Relaxed structures: GdFe2B2

Films of GdFe2B2 with (101) faces were cut to different thicknesses. Each has the bulk's composition, and bare surfaces. The in-plane lattice was held at the bulk's, and all atoms relaxed.

The (101) surface of GdFe2B2 (I4/mmm), 6.7 Å film, spin-polarized, relaxed in PBEsol:
10
Lattice="3.5801 0 0 -1.79 5.0342 0 0 0 18.6186" pbc="T T F"
B 1.79 0.74 6.76
Fe 0 1.302 7.211
Gd 1.79 3.636 7.476
Fe 1.79 0.94 8.713
B 0 2.235 9.056
B 0 4.016 9.562
Fe 0 0.277 9.906
Gd 1.79 2.616 11.143
Fe 0 4.949 11.408
B 0 0.477 11.859

The (101) surface of GdFe2B2 (I4/mmm), 6.7 Å film, spin-polarized, relaxed in r2SCAN:
10
Lattice="3.5918 0 0 -1.7959 5.1716 0 0 0 18.6186" pbc="T T F"
B 1.796 0.764 6.721
Fe 0 1.335 7.184
Gd 1.796 3.728 7.476
Fe 1.796 0.931 8.702
B 0 2.316 9.04
B 0 4.106 9.578
Fe 0 0.319 9.917
Gd 1.796 2.694 11.143
Fe 0 5.087 11.435
B 0 0.487 11.897

The (101) surface of GdFe2B2 (I4/mmm), 10.0 Å film, spin-polarized, relaxed in PBEsol:
15
Lattice="3.5801 0 0 -1.79 5.0342 0 0 0 21.9642" pbc="T T F"
B 1.79 0.912 6.641
Fe 0 1.536 6.881
Gd 1.79 3.822 7.541
Fe 1.79 0.941 8.546
B 0 1.759 8.811
B 0 4.486 9.841
Fe 0 0.276 10.153
Gd 1.79 2.489 10.982
Fe 0 4.703 11.812
B 0 0.493 12.124
B 0 3.22 13.153
Fe 1.79 4.038 13.418
Gd 1.79 1.157 14.423
Fe 0 3.443 15.083
B 1.79 4.067 15.323

The (101) surface of GdFe2B2 (I4/mmm), 10.0 Å film, spin-polarized, relaxed in r2SCAN (doubtful):
15
Lattice="3.5918 0 0 -1.7959 5.1716 0 0 0 21.9642" pbc="T T F"
B 1.796 0.525 6.799
Fe 0 1.181 7.17
Gd 1.796 3.612 7.626
Fe 1.796 0.831 8.738
B 0 2.013 9.036
B 0 4.219 9.768
Fe 0 0.229 10.183
Gd 1.796 2.557 10.982
Fe 0 4.886 11.782
B 0 0.896 12.196
B 0 3.102 12.928
Fe 1.796 4.284 13.226
Gd 1.796 1.503 14.338
Fe 0 3.934 14.795
B 1.796 4.59 15.166

The (101) surface of GdFe2B2 (I4/mmm), 13.4 Å film, spin-polarized, relaxed in PBEsol:
20
Lattice="3.5801 0 0 -1.79 5.0342 0 0 0 25.3099" pbc="T T F"
B 1.79 0.626 6.868
Fe 0 1.202 7.298
Gd 1.79 3.525 7.61
Fe 1.79 0.825 8.811
B 0 2.095 9.143
B 0 3.963 9.757
Fe 0 0.172 10.056
Gd 1.79 2.459 11.119
Fe 0 4.61 11.741
B 0 0.348 12.042
B 0 3.359 13.268
Fe 1.79 4.131 13.569
Gd 1.79 1.247 14.191
Fe 0 3.534 15.254
B 1.79 4.778 15.553
B 0 1.611 16.167
Fe 1.79 2.881 16.499
Gd 1.79 0.182 17.7
Fe 0 2.505 18.012
B 1.79 3.081 18.442

The (101) surface of GdFe2B2 (I4/mmm), 13.4 Å film, spin-polarized, relaxed in r2SCAN:
20
Lattice="3.5918 0 0 -1.7959 5.1716 0 0 0 25.3099" pbc="T T F"
B 1.796 0.545 6.82
Fe 0 1.142 7.276
Gd 1.796 3.538 7.576
Fe 1.796 0.729 8.794
B 0 2.108 9.111
B 0 3.957 9.702
Fe 0 0.125 10.111
Gd 1.796 2.472 11.11
Fe 0 4.752 11.727
B 0 0.445 12.111
B 0 3.363 13.199
Fe 1.796 4.227 13.583
Gd 1.796 1.336 14.2
Fe 0 3.683 15.199
B 1.796 5.022 15.608
B 0 1.7 16.199
Fe 1.796 3.078 16.516
Gd 1.796 0.27 17.734
Fe 0 2.666 18.033
B 1.796 3.263 18.489
